Relaxed structures: TbTl3

The amount of Y in TbTl3 was varied, by putting it in place of one Tb atom in cells of 32 and 16 atoms. In each cell the atoms and the lattice relaxed.

TbTl3 (Pm-3m), spin-polarized, not the ground state, relaxed in PBEsol (our DFT code):
{"group": "Pm-3m", "cell": {"a": 4.683}, "sites": [["Tb", "1a", 0, 0, 0], ["Tl", "3c", 0, 0.5, 0.5]]}

TbTl3 (Pm-3m), spin-polarized, not the ground state, relaxed in r2SCAN (VASP):
{"group": "Pm-3m", "cell": {"a": 4.726}, "sites": [["Tb", "1a", 0, 0, 0], ["Tl", "3c", 0, 0.5, 0.5]]}

TbTl3 (Pm-3m), spin-polarized, not the ground state, relaxed in HISS (our DFT code):
{"group": "Pm-3m", "cell": {"a": 4.703}, "sites": [["Tb", "1a", 0, 0, 0], ["Tl", "3c", 0, 0.5, 0.5]]}

TbTl3 (Pm-3m), spin-polarized, not the ground state, relaxed in HSE06 (our DFT code):
{"group": "Pm-3m", "cell": {"a": 4.713}, "sites": [["Tb", "1a", 0, 0, 0], ["Tl", "3c", 0, 0.5, 0.5]]}

Y substituting for Tb in TbTl3 (Pm-3m), 25% Y, spin-polarized, not the ground state, relaxed in PBEsol (our DFT code):
{"group": "Im-3m", "cell": {"a": 9.364}, "sites": [["Tb", "6b", 0, 0, 0.5], ["Tl", "24h", 0, 0.2501, 0.2501], ["Y", "2a", 0, 0, 0]]}

Y substituting for Tb in TbTl3 (Pm-3m), 25% Y, spin-polarized, not the ground state, relaxed in r2SCAN (our DFT code):
{"group": "Im-3m", "cell": {"a": 9.473}, "sites": [["Tb", "6b", 0, 0, 0.5], ["Tl", "24h", 0, 0.25, 0.25], ["Y", "2a", 0, 0, 0]]}
